Relaxed structures: TiW

Films of TiW with (100) faces were cut to different thicknesses. Each has the bulk's composition, and bare surfaces. The in-plane lattice was held at the bulk's, and all atoms relaxed.

The (100) surface of TiW (Cmmm), 6.3 Å film, relaxed in r2SCAN (VASP):
8
Lattice="4.4705 0 0 0 4.5251 0 0 0 17.7107" pbc="T T F"
Ti 0 2.263 6.5
W 2.235 0 6.704
W 2.235 2.263 8.014
Ti 0 0 8.058
W 2.235 0 9.696
Ti 0 2.263 9.653
W 2.235 2.263 11.007
Ti 0 0 11.211

The (100) surface of TiW (Cmmm), 7.9 Å film, relaxed in r2SCAN (VASP):
10
Lattice="4.4705 0 0 0 4.5251 0 0 0 19.2809" pbc="T T F"
Ti 0 2.263 6.528
W 2.235 0 6.745
Ti 0 0 8.048
W 2.235 2.263 8.033
W 2.235 0 9.64
Ti 0 2.263 9.64
Ti 0 0 11.232
W 2.235 2.263 11.248
W 2.235 0 12.536
Ti 0 2.263 12.753

The (100) surface of TiW (Cmmm), 7.9 Å film, relaxed in PBEsol (VASP):
10
Lattice="4.4065 0 0 0 4.5181 0 0 0 19.2809" pbc="T T F"
Ti 0 2.259 6.557
W 2.203 0 6.753
W 2.203 2.259 8.044
Ti 0 0 8.058
W 2.203 0 9.64
Ti 0 2.259 9.64
Ti 0 0 11.222
W 2.203 2.259 11.237
W 2.203 0 12.528
Ti 0 2.259 12.724

The (100) surface of TiW (Cmmm), 9.4 Å film, relaxed in r2SCAN (VASP):
12
Lattice="4.4705 0 0 0 4.5251 0 0 0 20.8511" pbc="T T F"
Ti 0 2.263 6.516
W 2.235 0 6.696
Ti 0 0 8.021
W 2.235 2.263 8.028
W 2.235 0 9.64
Ti 0 2.263 9.605
Ti 0 0 11.246
W 2.235 2.263 11.211
W 2.235 0 12.823
Ti 0 2.263 12.83
W 2.235 2.263 14.156
Ti 0 0 14.335

The (100) surface of TiW (Cmmm), 11.0 Å film, relaxed in r2SCAN (VASP):
14
Lattice="4.4705 0 0 0 4.5251 0 0 0 22.4213" pbc="T T F"
Ti 0 2.263 6.524
W 2.235 0 6.695
Ti 0 0 8.038
W 2.235 2.263 8.015
Ti 0 2.263 9.609
W 2.235 0 9.66
Ti 0 0 11.211
W 2.235 2.263 11.211
W 2.235 0 12.761
Ti 0 2.263 12.812
Ti 0 0 14.383
W 2.235 2.263 14.406
W 2.235 0 15.726
Ti 0 2.263 15.897
